Crystal record: CsNbI5Cl (P1)

This crystal was built from RbNbCl6 (R-3) by replacing 83.3% of the Cl by I in an ordered pattern, then replacing Rb by Cs.

How was it computed?
Structure relaxed by PBEsol in the program VASP. Also run on that structure: G0W0@r2SCAN (VASP), mTASK (VASP) and the hybrid M05-2X (VASP).

Computing times, on virtual CPUs of a shared AMD EPYC server
Method | k-points | One run
PBEsol (VASP) | 4×4×4 | 3.5 min on 1 CPU
mTASK (VASP) | 4×4×4 | 3 min on 2 CPUs
M05-2X (VASP) | 2×2×2 | 4.9 min on 4 CPUs
HSE06 (VASP) | 2×2×2 | 3.6 min on 4 CPUs
G0W0@r2SCAN (VASP) | 2×2×2 | 7.4 min on 16 CPUs
evGW0@r2SCAN (VASP) | 2×2×2 | 20 min on 16 CPUs
One run is the wall time to compute the 8-atom cell from scratch, at fixed geometry with those k-points, plus any analysis of its bands, orbitals and charges, which differs between methods.

The G0W0@r2SCAN gap is rough, as its basis and k-mesh aren't fully converged. Spin-orbit coupling is left out of the properties listed below, though the crystal holds I. The formation energy's elemental references include the I2 molecule. mTASK is a more strongly nonlocal form of the meta-GGA TASK, made for the gaps of low-dimensional materials. M05-2X is a global hybrid meta-GGA of the Minnesota family, with many parameters that were fitted to molecules. M05-2X typically makes a semiconductor's gap 2.1 eV too wide.

What does the calculation predict?
Property | Method and value
Band gap (eV) | PBEsol gives 0.62, G0W0@r2SCAN gives 1.63, mTASK gives 1.25, M05-2X gives 3.70
Formation energy (eV/atom) | PBEsol gives −1.034
Volume per atom (Å³) | PBEsol gives 38.76

In PBEsol the gap is indirect; the valence edge is mainly I p; the conduction edge is mainly Nb d. The self-consistent evGW0@r2SCAN in the program VASP gives a band gap of 1.87 eV. r2SCAN in the program GPAW has no result, as its relaxation didn't settle in 14 steps. r2SCAN in the program VASP has no result, as its relaxation didn't settle in 14 steps.

Where are the atoms?
The crystal is triclinic (P1). Its primitive cell in extended XYZ format, in Å:
8
Lattice="5.3156 3.0955 3.1628 -5.3158 3.0776 3.2027 -0.0248 -6.1279 3.1305" pbc="T T T"
I -1.459 1.664 3.165
I 2.232 0.382 3.214
I -2.215 -0.368 6.353
I -0.73 -2.139 3.233
I 0.75 2.148 6.319
Cl 1.224 -1.435 6.208
Cs -5.23 3.001 3.167
Nb 0.024 -0.017 4.779